Ba3CdFe2O6 (C2/m)

Ba3CdFe2O6 was derived from Sr3CdFe2O6 (C2/m; itself made from SrFeO2 by substitution) by replacing Sr by Ba.

Method
VASP relaxed the cell in PBE, with PBE PAW potentials (O, Fe, Cd, Ba_sv_GW), a 520 eV cutoff, Gaussian smearing of 0.1 eV. That geometry also served for r2SCAN (VASP). A copy was also relaxed with the machine-learned potential SevenNet-l3i5.

Computing times, on virtual CPUs of a shared server
Method | k-points | One run
PBE (VASP) | 6×6×5 | 3.3 min on 16 CPUs
r2SCAN (VASP) | 6×6×5 | 7.9 min on 16 CPUs
SevenNet-l3i5 | n/a | under 1 s on 1 CPU
One run is the wall time to compute the 12-atom cell from scratch, at fixed geometry with those k-points, plus any analysis of its bands, orbitals and charges, which differs between methods.

PBE often misses the gap of magnetic compounds like this one. Bulk Ba3CdFe2O6 was computed with parallel spins. At its relaxed geometry under PBE, one antiparallel start ends within 15 meV per magnetic atom, so the true order is left open. The k-mesh alone can make changes of about 3% in the density of states, so its trend here is hardly resolved.

Structure
The crystal is monoclinic (C2/m). Its primitive cell in extended XYZ format, in Å:
12
Lattice="0.5954 -2.9386 4.7588 0.5954 2.9386 4.7588 -6.9977 0 0.2138" pbc="T T T"
O -4.992 -1.347 5.875
O -0.815 -1.347 3.857
O -3.201 -1.469 2.486
O -4.992 1.347 5.875
O -0.815 1.347 3.857
O -3.201 1.469 2.486
Fe -3.856 0 6.582
Fe -1.951 0 3.149
Ba -0.416 0 6.349
Ba -5.391 0 3.382
Ba -3.499 0 0.107
Cd 0 0 0

Properties
Property | Method and value
Formation energy (eV/atom) | PBE gives −1.826
Spin moment per atom (μB) | PBE gives 0.57, r2SCAN gives 0.63
Volume per atom (Å³) | PBE gives 16.37, SevenNet-l3i5 gives 16.87
Bulk modulus (GPa) | SevenNet-l3i5 gives 78

It has no band gap in PBE, and the states at the Fermi level are mainly Fe d.

Stability
At 0 K, SevenNet-l3i5 finds no imaginary vibration in a supercell of 48 atoms.